Crystal record: Y2CoFeCSi2 (Cm)

This crystal was derived from Y2CoMnCSi2 (Cm) by replacing Mn by Fe.

How was it computed?
The geometry is from r2SCAN (VASP, 520 eV cutoff) under symmetry constraints. Single-point runs followed with HLE17 (VASP). Values from PBEsol (VASP) and the machine-learned potential PET-OMat-S follow a separate relaxation.

Computing times, on virtual CPUs of a shared Intel Xeon server
Method | k-points | One run
r2SCAN (VASP) | 12×12×8 | not given
r2SCAN (GPAW) | 12×12×8 | 27 min on 8 CPUs
PBEsol (VASP) | 12×12×8 | not given
HLE17 (VASP) | 12×12×8 | not given
PET-OMat-S | n/a | under 1 s on 1 CPU
One run is the wall time to compute the 7-atom cell from scratch, at fixed geometry with those k-points, plus any analysis of its bands, orbitals and charges, which differs between methods.

The properties listed below are for a state with no moment on Co or Fe. The formation energy's elemental references include diamond-cubic C. HLE17 is the meta-GGA TPSS with its exchange raised by a quarter and its correlation halved, for band gaps. The density of states is a broadened average over interpolated bands, and can be 20% or more from the value at the Fermi level itself.

What does the calculation predict?
Property | r2SCAN | PBEsol | PET-OMat-S | HLE17
Formation energy (eV/atom) | −0.681 | −0.785 | −0.729 | n/a
Volume per atom (Å³) | 15.23 | 14.88 | 15.33 | n/a
Bulk modulus (GPa) | n/a | n/a | 127 | n/a
Density of states at E_F (states/eV per atom) | 0.45 | 0.50 | n/a | 0.56

It has no band gap in r2SCAN, and the states at the Fermi level are mainly Fe d and Co d.

What is known of its stability?
At 0 K, PET-OMat-S finds no imaginary vibration in a supercell of 56 atoms.

Where are the atoms?
data_Y2CoFeCSi2
_symmetry_space_group_name_H-M 'Cm'
_symmetry_Int_Tables_number 8
_cell_length_a 10.508
_cell_length_b 3.878
_cell_length_c 6.773
_cell_angle_alpha 90
_cell_angle_beta 129.41
_cell_angle_gamma 90
loop_
_atom_site_label
_atom_site_fract_x
_atom_site_fract_y
_atom_site_fract_z
C1 0.5567 0 0.2907
Si1 0.3992 0 0.5814
Si2 0.721 0 0.0072
Fe1 0.3609 0 0.2065
Co1 0.7599 0 0.3843
Y1 0.9989 0 0.9994
Y2 0.1214 0 0.5895